Relaxed structures: Sc5AlN6

In Sc5AlN6, one N atom in 12 (site 2 of 4) was replaced by C, O or S. All runs used one cell of 24 atoms, in which the atoms and the lattice relaxed.

C substituting for N (site 2 of 4) in Sc5AlN6 (P2/m), 1 in 12, relaxed in r2SCAN (VASP):
{"group": "C2/m", "cell": {"a": 10.92, "b": 6.295, "c": 9.444, "beta": 125.0}, "sites": [["Al", "4i", 0.248, 0.5, 0.9989], ["C", "2d", 0, 0.5, 0.5], ["N", "2c", 0, 0, 0.5], ["N", "4f", 0.25, 0.25, 0.5], ["N", "4i", 0.0052, 0.5, 0.8388], ["N", "4i", 0.0052, 0, 0.8385], ["N", "8j", 0.2488, 0.2513, 0.1536], ["Sc", "4g", 0, 0.2514, 0], ["Sc", "4i", 0.2477, 0, 0.3274], ["Sc", "4i", 0.2498, 0, 0.6687], ["Sc", "8j", 0.003, 0.2483, 0.6725]]}

C substituting for N (site 2 of 4) in Sc5AlN6 (P2/m), 1 in 12, relaxed in PBEsol (Quantum ESPRESSO):
{"group": "C2/m", "cell": {"a": 10.829, "b": 6.245, "c": 9.36, "beta": 124.97}, "sites": [["Al", "4i", 0.248, 0, 0.9985], ["C", "2c", 0, 0, 0.5], ["N", "2d", 0, 0.5, 0.5], ["N", "4f", 0.25, 0.25, 0.5], ["N", "4i", 0.0038, 0, 0.8378], ["N", "4i", 0.004, 0.5, 0.8377], ["N", "8j", 0.2489, 0.2489, 0.1547], ["Sc", "4g", 0, 0.2485, 0], ["Sc", "4i", 0.2474, 0.5, 0.3273], ["Sc", "4i", 0.25, 0.5, 0.669], ["Sc", "8j", 0.0023, 0.2519, 0.6718]]}

O substituting for N (site 2 of 4) in Sc5AlN6 (P2/m), 1 in 12, relaxed in r2SCAN (VASP):
{"group": "C2/m", "cell": {"a": 10.88, "b": 6.269, "c": 9.394, "beta": 125.17}, "sites": [["Al", "4i", 0.2478, 0.5, 0.9974], ["N", "2c", 0, 0, 0.5], ["N", "4f", 0.25, 0.25, 0.5], ["N", "4i", 0.0043, 0, 0.8361], ["N", "4i", 0.0072, 0.5, 0.8379], ["N", "8j", 0.2498, 0.2521, 0.8445], ["O", "2d", 0, 0.5, 0.5], ["Sc", "4g", 0, 0.2512, 0], ["Sc", "4i", 0.245, 0, 0.3266], ["Sc", "4i", 0.2496, 0.5, 0.3305], ["Sc", "8j", 0.0027, 0.2467, 0.6729]]}

O substituting for N (site 2 of 4) in Sc5AlN6 (P2/m), 1 in 12, relaxed in PBEsol (Quantum ESPRESSO):
{"group": "C2/m", "cell": {"a": 10.791, "b": 6.22, "c": 9.313, "beta": 125.14}, "sites": [["Al", "4i", 0.2484, 0.5, 0.9982], ["N", "2c", 0, 0, 0.5], ["N", "4f", 0.25, 0.25, 0.5], ["N", "4i", 0.0033, 0, 0.8354], ["N", "4i", 0.0057, 0.5, 0.837], ["N", "8j", 0.2496, 0.252, 0.8434], ["O", "2d", 0, 0.5, 0.5], ["Sc", "4g", 0, 0.2512, 0], ["Sc", "4i", 0.2452, 0, 0.3266], ["Sc", "4i", 0.2495, 0.5, 0.3303], ["Sc", "8j", 0.0021, 0.2469, 0.672]]}

S substituting for N (site 2 of 4) in Sc5AlN6 (P2/m), 1 in 12, relaxed in r2SCAN (VASP):
{"group": "C2/m", "cell": {"a": 11.044, "b": 6.37, "c": 9.561, "beta": 125.22}, "sites": [["Al", "4i", 0.243, 0.5, 0.9944], ["N", "2c", 0, 0, 0.5], ["N", "4f", 0.25, 0.25, 0.5], ["N", "4i", 0.007, 0, 0.8429], ["N", "4i", 0.0079, 0.5, 0.8405], ["N", "8j", 0.2486, 0.2504, 0.1531], ["S", "2d", 0, 0.5, 0.5], ["Sc", "4g", 0, 0.2562, 0], ["Sc", "4i", 0.2332, 0, 0.3163], ["Sc", "4i", 0.2482, 0, 0.6639], ["Sc", "8j", 0.0062, 0.2365, 0.6839]]}

S substituting for N (site 2 of 4) in Sc5AlN6 (P2/m), 1 in 12, relaxed in PBEsol (Quantum ESPRESSO):
{"group": "C2/m", "cell": {"a": 10.948, "b": 6.318, "c": 9.474, "beta": 125.22}, "sites": [["Al", "4i", 0.2441, 0.5, 0.995], ["N", "2c", 0, 0, 0.5], ["N", "4f", 0.25, 0.25, 0.5], ["N", "4i", 0.0061, 0.5, 0.8393], ["N", "4i", 0.0066, 0, 0.8427], ["N", "8j", 0.2487, 0.2503, 0.1544], ["S", "2d", 0, 0.5, 0.5], ["Sc", "4g", 0, 0.2563, 0], ["Sc", "4i", 0.2334, 0, 0.3163], ["Sc", "4i", 0.2487, 0, 0.6645], ["Sc", "8j", 0.0054, 0.2366, 0.683]]}
